Relaxed structures: Mn5ZnGa4

Biaxial strain was applied to Mn5ZnGa4 in the (001) plane. Positive strain is tensile. The atoms and the rest of the lattice relaxed, so that the only stress is the imposed one.

Mn5ZnGa4 (P4/mmm), spin-polarized, relaxed in PBEsol (VASP):
{"group": "P4/mmm", "cell": {"a": 2.678, "c": 17.77}, "sites": [["Ga", "2h", 0.5, 0.5, 0.1004], ["Ga", "2h", 0.5, 0.5, 0.3007], ["Mn", "1a", 0, 0, 0], ["Mn", "2g", 0, 0, 0.2008], ["Mn", "2g", 0, 0, 0.3997], ["Zn", "1d", 0.5, 0.5, 0.5]]}

Mn5ZnGa4 (P4/mmm), +0.8% biaxial strain in the (001) plane, spin-polarized, relaxed in PBEsol (VASP):
{"group": "P4/mmm", "cell": {"a": 2.699, "c": 17.582}, "sites": [["Ga", "2h", 0.5, 0.5, 0.1004], ["Ga", "2h", 0.5, 0.5, 0.3007], ["Mn", "1a", 0, 0, 0], ["Mn", "2g", 0, 0, 0.2007], ["Mn", "2g", 0, 0, 0.3997], ["Zn", "1d", 0.5, 0.5, 0.5]]}

Mn5ZnGa4 (P4/mmm), +1.6% biaxial strain in the (001) plane, spin-polarized, relaxed in PBEsol (VASP):
{"group": "P4/mmm", "cell": {"a": 2.721, "c": 17.393}, "sites": [["Ga", "2h", 0.5, 0.5, 0.1003], ["Ga", "2h", 0.5, 0.5, 0.3006], ["Mn", "1a", 0, 0, 0], ["Mn", "2g", 0, 0, 0.2005], ["Mn", "2g", 0, 0, 0.3996], ["Zn", "1d", 0.5, 0.5, 0.5]]}

Mn5ZnGa4 (P4/mmm), +2.4% biaxial strain in the (001) plane, spin-polarized, relaxed in PBEsol (VASP):
{"group": "P4/mmm", "cell": {"a": 2.742, "c": 17.201}, "sites": [["Ga", "2h", 0.5, 0.5, 0.1003], ["Ga", "2h", 0.5, 0.5, 0.3006], ["Mn", "1a", 0, 0, 0], ["Mn", "2g", 0, 0, 0.2004], ["Mn", "2g", 0, 0, 0.3995], ["Zn", "1d", 0.5, 0.5, 0.5]]}

Mn5ZnGa4 (P4/mmm), +2.4% biaxial strain in the (001) plane, other dimensions held, spin-polarized, relaxed in PBEsol (VASP):
{"group": "P4/mmm", "cell": {"a": 2.742, "c": 17.771}, "sites": [["Ga", "2h", 0.5, 0.5, 0.1004], ["Ga", "2h", 0.5, 0.5, 0.3006], ["Mn", "1a", 0, 0, 0], ["Mn", "2g", 0, 0, 0.2006], ["Mn", "2g", 0, 0, 0.3994], ["Zn", "1d", 0.5, 0.5, 0.5]]}
